Relaxed structures: MgLaAg2

In MgLaAg2, one Ag atom in 16 was replaced by Cd, In or Au. All runs used one cell of 32 atoms, in which the atoms and the lattice relaxed.

Cd substituting for Ag in MgLaAg2 (P63/mmc), 1 in 16, relaxed in r2SCAN (VASP):
{"group": "P3m1", "cell": {"a": 9.747, "c": 9.399}, "sites": [["Ag", "1a", 0, 0, 0.5818], ["Ag", "1a", 0, 0, 0.9217], ["Ag", "1b", "1/3", "2/3", 0.0853], ["Ag", "3d", 0.0005, 0.5003, 0.5803], ["Ag", "3d", 0.001, 0.5005, 0.918], ["Ag", "3d", 0.3314, 0.1657, 0.079], ["Ag", "3d", 0.3324, 0.1662, 0.4215], ["Cd", "1b", "1/3", "2/3", 0.407], ["La", "1a", 0, 0, 0.2513], ["La", "1b", "1/3", "2/3", 0.7501], ["La", "3d", 0.3304, 0.1652, 0.7505], ["La", "3d", 0.5056, 0.0111, 0.2488], ["Mg", "1c", "2/3", "1/3", 0.5123], ["Mg", "1c", "2/3", "1/3", 0.9894], ["Mg", "3d", 0.1654, 0.3309, 0.4994], ["Mg", "3d", 0.1679, 0.3359, 0.003]]}

Cd substituting for Ag in MgLaAg2 (P63/mmc), 1 in 16, relaxed in PBEsol (VASP):
{"group": "P3m1", "cell": {"a": 9.65, "c": 9.242}, "sites": [["Ag", "1a", 0, 0, 0.0856], ["Ag", "1c", "2/3", "1/3", 0.5836], ["Ag", "1c", "2/3", "1/3", 0.9197], ["Ag", "3d", 0.1663, 0.3326, 0.9162], ["Ag", "3d", 0.1665, 0.3329, 0.5819], ["Ag", "3d", 0.5004, 0.0008, 0.4196], ["Ag", "3d", 0.5009, 0.0018, 0.0808], ["Cd", "1a", 0, 0, 0.4072], ["La", "1a", 0, 0, 0.7502], ["La", "1c", "2/3", "1/3", 0.2512], ["La", "3d", 0.172, 0.3439, 0.2487], ["La", "3d", 0.5012, 0.0025, 0.7504], ["Mg", "1b", "1/3", "2/3", 0.5103], ["Mg", "1b", "1/3", "2/3", 0.9909], ["Mg", "3d", 0.3312, 0.1656, 0.0025], ["Mg", "3d", 0.3364, 0.1682, 0.5004]]}

In substituting for Ag in MgLaAg2 (P63/mmc), 1 in 16, relaxed in r2SCAN (VASP):
{"group": "P3m1", "cell": {"a": 9.755, "c": 9.402}, "sites": [["Ag", "1a", 0, 0, 0.083], ["Ag", "1c", "2/3", "1/3", 0.5825], ["Ag", "1c", "2/3", "1/3", 0.9217], ["Ag", "3d", 0.1656, 0.3311, 0.9187], ["Ag", "3d", 0.1671, 0.3341, 0.5807], ["Ag", "3d", 0.5007, 0.0014, 0.4227], ["Ag", "3d", 0.5013, 0.0025, 0.0793], ["In", "1a", 0, 0, 0.4], ["La", "1a", 0, 0, 0.7485], ["La", "1c", "2/3", "1/3", 0.2509], ["La", "3d", 0.1734, 0.3468, 0.249], ["La", "3d", 0.5019, 0.0038, 0.7515], ["Mg", "1b", "1/3", "2/3", 0.5188], ["Mg", "1b", "1/3", "2/3", 0.9846], ["Mg", "3d", 0.3304, 0.1652, 0.0019], ["Mg", "3d", 0.3358, 0.1679, 0.4996]]}

In substituting for Ag in MgLaAg2 (P63/mmc), 1 in 16, relaxed in PBEsol (VASP):
{"group": "P3m1", "cell": {"a": 9.661, "c": 9.24}, "sites": [["Ag", "1a", 0, 0, 0.0832], ["Ag", "1c", "2/3", "1/3", 0.5846], ["Ag", "1c", "2/3", "1/3", 0.9201], ["Ag", "3d", 0.1657, 0.3313, 0.9165], ["Ag", "3d", 0.167, 0.334, 0.5823], ["Ag", "3d", 0.5005, 0.0011, 0.4208], ["Ag", "3d", 0.5012, 0.0024, 0.0809], ["In", "1a", 0, 0, 0.4002], ["La", "1a", 0, 0, 0.7482], ["La", "1c", "2/3", "1/3", 0.2513], ["La", "3d", 0.1733, 0.3466, 0.2489], ["La", "3d", 0.5017, 0.0033, 0.7512], ["Mg", "1b", "1/3", "2/3", 0.5163], ["Mg", "1b", "1/3", "2/3", 0.9862], ["Mg", "3d", 0.3307, 0.1654, 0.0028], ["Mg", "3d", 0.3371, 0.1686, 0.5]]}

Au substituting for Ag in MgLaAg2 (P63/mmc), 1 in 16, relaxed in r2SCAN (VASP):
{"group": "P3m1", "cell": {"a": 9.699, "c": 9.421}, "sites": [["Ag", "1b", "1/3", "2/3", 0.5803], ["Ag", "1b", "1/3", "2/3", 0.9183], ["Ag", "1c", "2/3", "1/3", 0.0712], ["Ag", "3d", 0.1663, 0.3325, 0.0824], ["Ag", "3d", 0.1666, 0.3331, 0.4189], ["Ag", "3d", 0.3292, 0.1646, 0.5823], ["Ag", "3d", 0.3332, 0.1666, 0.9207], ["Au", "1c", "2/3", "1/3", 0.4214], ["La", "1b", "1/3", "2/3", 0.2495], ["La", "1c", "2/3", "1/3", 0.7457], ["La", "3d", 0.1662, 0.3325, 0.7502], ["La", "3d", 0.342, 0.171, 0.2522], ["Mg", "1a", 0, 0, 0.0092], ["Mg", "1a", 0, 0, 0.4917], ["Mg", "3d", 0.0014, 0.5007, 0.9974], ["Mg", "3d", 0.5012, 0.0024, 0.5]]}

Au substituting for Ag in MgLaAg2 (P63/mmc), 1 in 16, relaxed in PBEsol (VASP):
{"group": "P3m1", "cell": {"a": 9.604, "c": 9.261}, "sites": [["Ag", "1a", 0, 0, 0.074], ["Ag", "1c", "2/3", "1/3", 0.5826], ["Ag", "1c", "2/3", "1/3", 0.9167], ["Ag", "3d", 0.0003, 0.5001, 0.4174], ["Ag", "3d", 0.0006, 0.5003, 0.084], ["Ag", "3d", 0.1666, 0.3331, 0.9188], ["Ag", "3d", 0.1683, 0.3366, 0.5836], ["Au", "1a", 0, 0, 0.4189], ["La", "1a", 0, 0, 0.7459], ["La", "1c", "2/3", "1/3", 0.2499], ["La", "3d", 0.0012, 0.5006, 0.7503], ["La", "3d", 0.1628, 0.3256, 0.2517], ["Mg", "1b", "1/3", "2/3", 0.0071], ["Mg", "1b", "1/3", "2/3", 0.4935], ["Mg", "3d", 0.3319, 0.1659, 0.5002], ["Mg", "3d", 0.3347, 0.1673, 0.9978]]}
